Cu3Al3SiSe8 (P-4)

Cu3Al3SiSe8 was modelled from Cu3Ga3SiSe8 (P-4) by replacing Ga by Al.

Method
HSE06: hybrid DFT (our DFT code), gave the structure
G0W0@r2SCAN: many-body GW (VASP), at the HSE06 geometry
r2SCAN: meta-GGA DFT (our DFT code), relaxed for itself

Computing times, on virtual CPUs of a shared AMD EPYC server
Method | k-points | One run
HSE06 (our DFT code) | 3×3×2 | 76 s on 2 CPUs
r2SCAN (our DFT code) | 5×5×3 | 94 s on 1 CPU
r2SCAN+SOC (our DFT code) | 5×5×3 | 82 s on 4 CPUs
RS-DDH (our DFT code) | 3×3×2 | 55 s on 2 CPUs
G0W0@r2SCAN (VASP) | 3×3×1 | not given
evGW@r2SCAN (VASP) | 2×2×1 | not given
One run is the wall time to compute the 15-atom cell from scratch, at fixed geometry with those k-points, plus any analysis of its bands, orbitals and charges, which differs between methods. One run of RS-DDH (our DFT code) leaves out the run for its permittivity. Semilocal runs correct the energies, forces and stresses of HSE06 (our DFT code) for a coarse k-mesh, and a single run's time leaves them out.

The G0W0@r2SCAN gap is rough, as its basis and k-mesh aren't fully converged. The HSE06 k-mesh is coarse, which can put its gap about 0.05 eV off.

Properties
Property | Method and value
Band gap (eV) | HSE06 gives 2.60, G0W0@r2SCAN gives 2.29, r2SCAN gives 1.77
Formation energy (eV/atom) | HSE06 gives −0.747, r2SCAN gives −0.703
Volume per atom (Å³) | HSE06 gives 22.63, r2SCAN gives 22.31
Harmonic-mean electron mass (m_e) | r2SCAN gives 0.213
Harmonic-mean hole mass (m_e) | r2SCAN gives 0.67
Highest TO phonon at Γ (cm⁻¹) | HSE06 gives 442, r2SCAN gives 428

In HSE06 the gap is direct. evGW@r2SCAN tends to overestimate gaps. The self-consistent evGW@r2SCAN in the program VASP gives a band gap of 2.58 eV.

Stability
At 0 K, HSE06 finds no imaginary vibration at the zone centre.

Structure
{"space_group": "P-4 (No. 81)", "abc_angstrom": [5.648, 5.648, 10.64], "angles": [90, 90, 90], "sites": [["Si", "1b", 0, 0, 0.5], ["Cu", "1a", 0, 0, 0], ["Cu", "2g", 0, 0.5, 0.2604], ["Al", "1c", 0.5, 0.5, 0], ["Al", "2g", 0.5, 0, 0.2583], ["Se", "4h", 0.2488, 0.2416, 0.3888], ["Se", "4h", 0.7426, 0.2515, 0.1297]]}

Al has 4 Se at 2.40 to 2.41 Å; Si has 4 Se at 2.29 Å; Cu has 4 Se at 2.44 to 2.46 Å.